Relaxed structures: CGeSi3

Hydrostatic pressure was applied to CGeSi3. The atoms and the lattice relaxed at each pressure.

CGeSi3 (C2/m), relaxed in PBEsol (VASP):
{"group": "C2/m", "cell": {"a": 11.744, "b": 3.521, "c": 8.943, "beta": 118.71}, "sites": [["C", "4i", 0.0736, 0.5, 0.5245], ["Ge", "4i", 0.1163, 0.5, 0.3243], ["Si", "4i", 0.008, 0, 0.1346], ["Si", "4i", 0.163, 0, 0.6284], ["Si", "4i", 0.2006, 0, 0.9107]]}

CGeSi3 (C2/m), at 4 GPa, relaxed in PBEsol (VASP):
{"group": "C2/m", "cell": {"a": 11.604, "b": 3.466, "c": 8.87, "beta": 118.59}, "sites": [["C", "4i", 0.074, 0.5, 0.5248], ["Ge", "4i", 0.1168, 0.5, 0.3252], ["Si", "4i", 0.0077, 0, 0.134], ["Si", "4i", 0.1632, 0, 0.6279], ["Si", "4i", 0.2014, 0, 0.9095]]}

CGeSi3 (C2/m), at 8 GPa, relaxed in PBEsol (VASP):
{"group": "C2/m", "cell": {"a": 11.476, "b": 3.411, "c": 8.819, "beta": 118.38}, "sites": [["C", "4i", 0.0744, 0.5, 0.525], ["Ge", "4i", 0.117, 0.5, 0.3259], ["Si", "4i", 0.007, 0, 0.1331], ["Si", "4i", 0.1635, 0, 0.6277], ["Si", "4i", 0.2025, 0, 0.9084]]}

CGeSi3 (C2/m), at 16 GPa, relaxed in PBEsol (VASP):
{"group": "C2/m", "cell": {"a": 10.974, "b": 3.023, "c": 9.243, "beta": 115.17}, "sites": [["C", "4i", 0.0742, 0.5, 0.5229], ["Ge", "4i", 0.1153, 0.5, 0.3353], ["Si", "4i", 0.0011, 0, 0.8778], ["Si", "4i", 0.1652, 0, 0.6311], ["Si", "4i", 0.214, 0, 0.8975]]}
